Crystal record: ScInO3 (Pm-3m)

The starting structure is that of LaAlO3 (Pm-3m), with La replaced by In and Al replaced by Sc.

PBEsol: plane-wave DFT (VASP), gave the structure
MACE-MPA-0: machine-learned potential, relaxed for itself
r2SCAN: meta-GGA DFT (VASP), at the PBEsol geometry

Computing times, on virtual CPUs of a shared server
Method | k-points | One run
PBEsol (VASP) | 10×10×10 | 44 s on 1 CPU
r2SCAN (VASP) | 10×10×10 | 4 min on 1 CPU
MACE-MPA-0 | n/a | under 1 s on 1 CPU
One run is the wall time to compute the 5-atom cell from scratch, at fixed geometry with those k-points, plus any analysis of its bands, orbitals and charges, which differs between methods.

A machine-learned potential finds that this structure, once disturbed, distorts and gains at least 704 meV per atom. The density of states is a broadened average over interpolated bands, and can be 20% or more from the value at the Fermi level itself.

The crystal is cubic (Pm-3m). Its primitive cell in fractional coordinates:
a, b, c = 4.011, 4.011, 4.011 Å; α, β, γ = 90°, 90°, 90°
O 0 0.5 0
O 0 0 0.5
O 0.5 0 0
Sc 0 0 0
In 0.5 0.5 0.5

Property | Method and value
Formation energy (eV/atom) | PBEsol gives −1.854, MACE-MPA-0 gives −2.002
Volume per atom (Å³) | PBEsol gives 12.91, MACE-MPA-0 gives 13.72
Bulk modulus (GPa) | PBEsol gives 139, MACE-MPA-0 gives 121
Density of states at E_F (states/eV per atom) | PBEsol gives 0.52, r2SCAN gives 0.40
Shear modulus (GPa) | PBEsol gives 40, MACE-MPA-0 gives 48
Debye temperature from elasticity (K) | PBEsol gives 393, MACE-MPA-0 gives 432

It has no band gap in PBEsol, and the states at the Fermi level are mainly O p.

At 0 K, MACE-MPA-0 finds it unstable, with imaginary vibration at the zone centre (down to 228i cm⁻¹).